Relaxed structures: LiBO2

The amount of Zn in LiBO2 was varied, by putting it in place of one B atom in cells of 32 and 16 atoms. In each cell the atoms and the lattice relaxed.

Zn substituting for B in LiBO2 (I-42d), 12.5% Zn, spin-polarized, relaxed in PBEsol (VASP):
{"group": "I-4", "cell": {"a": 6.015, "c": 13.491}, "sites": [["B", "2b", 0, 0, 0.5], ["B", "2c", 0, 0.5, 0.25], ["B", "2d", 0, 0.5, 0.75], ["B", "8g", 0.2302, 0.2427, 0.3698], ["Li", "4e", 0, 0, 0.235], ["Li", "4f", 0, 0.5, 0.5086], ["Li", "8g", 0.2434, 0.2439, 0.6323], ["O", "8g", 0.0374, 0.2836, 0.3033], ["O", "8g", 0.0463, 0.8033, 0.5643], ["O", "8g", 0.0494, 0.7472, 0.0761], ["O", "8g", 0.0564, 0.302, 0.8128], ["Zn", "2a", 0, 0, 0]]}

Zn substituting for B in LiBO2 (I-42d), 25% Zn, spin-polarized, relaxed in PBEsol (VASP):
{"group": "P-4", "cell": {"a": 4.201, "c": 7.415}, "sites": [["B", "1d", 0.5, 0.5, 0.5], ["B", "2g", 0, 0.5, 0.278], ["Li", "1b", 0, 0, 0.5], ["Li", "1c", 0.5, 0.5, 0], ["Li", "2g", 0, 0.5, 0.7166], ["O", "4h", 0.1913, 0.2824, 0.1677], ["O", "4h", 0.2451, 0.6645, 0.3936], ["Zn", "1a", 0, 0, 0]]}
